Relaxed structures: Ni2In3

In Ni2In3, one In atom in 18 (11-fold site) was replaced by Cd or Pb. All runs used one cell of 30 atoms, in which the atoms and the lattice relaxed.

Cd substituting for In (11-fold site) in Ni2In3 (P-3m1), 1 in 18, relaxed in PBEsol (VASP):
{"group": "P31m", "cell": {"a": 7.541, "c": 10.541}, "sites": [["Cd", "1a", 0, 0, 0.1765], ["In", "1a", 0, 0, 0.6778], ["In", "2b", "1/3", "2/3", 0.1783], ["In", "2b", "1/3", "2/3", 0.677], ["In", "3c", 0, 0.3282, 0.0031], ["In", "3c", 0, 0.3344, 0.4989], ["In", "3c", 0, 0.6653, 0.8229], ["In", "3c", 0, 0.6728, 0.3212], ["Ni", "1a", 0, 0, 0.4337], ["Ni", "1a", 0, 0, 0.9261], ["Ni", "2b", "1/3", "2/3", 0.4295], ["Ni", "2b", "1/3", "2/3", 0.9303], ["Ni", "3c", 0, 0.6598, 0.0691], ["Ni", "3c", 0, 0.6666, 0.5699]]}

Pb substituting for In (11-fold site) in Ni2In3 (P-3m1), 1 in 18, relaxed in PBEsol (VASP):
{"group": "P31m", "cell": {"a": 7.56, "c": 10.592}, "sites": [["In", "1a", 0, 0, 0.678], ["In", "2b", "1/3", "2/3", 0.1753], ["In", "2b", "1/3", "2/3", 0.6771], ["In", "3c", 0, 0.332, 0.5021], ["In", "3c", 0, 0.3357, 0.9957], ["In", "3c", 0, 0.6561, 0.325], ["In", "3c", 0, 0.6672, 0.8221], ["Ni", "1a", 0, 0, 0.4322], ["Ni", "1a", 0, 0, 0.9296], ["Ni", "2b", "1/3", "2/3", 0.43], ["Ni", "2b", "1/3", "2/3", 0.9282], ["Ni", "3c", 0, 0.6669, 0.0704], ["Ni", "3c", 0, 0.6669, 0.5708], ["Pb", "1a", 0, 0, 0.1806]]}
